Relaxed structures: RuNiAl2

Biaxial strain was applied to RuNiAl2 in the (001) plane. Positive strain is tensile. The atoms and the rest of the lattice relaxed, so that the only stress is the imposed one.

RuNiAl2 (P4/mmm), +1% biaxial strain in the (001) plane, relaxed in PBEsol (VASP):
{"group": "P4/mmm", "cell": {"a": 3.003, "c": 5.63}, "sites": [["Al", "2h", 0.5, 0.5, 0.2496], ["Ni", "1b", 0, 0, 0.5], ["Ru", "1a", 0, 0, 0]]}

RuNiAl2 (P4/mmm), +2% biaxial strain in the (001) plane, relaxed in PBEsol (VASP):
{"group": "P4/mmm", "cell": {"a": 3.033, "c": 5.593}, "sites": [["Al", "2h", 0.5, 0.5, 0.249], ["Ni", "1b", 0, 0, 0.5], ["Ru", "1a", 0, 0, 0]]}

RuNiAl2 (P4/mmm), +3% biaxial strain in the (001) plane, relaxed in PBEsol (VASP):
{"group": "P4/mmm", "cell": {"a": 3.062, "c": 5.56}, "sites": [["Al", "2h", 0.5, 0.5, 0.2485], ["Ni", "1b", 0, 0, 0.5], ["Ru", "1a", 0, 0, 0]]}

RuNiAl2 (P4/mmm), +3% biaxial strain in the (001) plane, other dimensions held, relaxed in PBEsol (VASP):
{"group": "P4/mmm", "cell": {"a": 3.062, "c": 5.671}, "sites": [["Al", "2h", 0.5, 0.5, 0.2475], ["Ni", "1b", 0, 0, 0.5], ["Ru", "1a", 0, 0, 0]]}
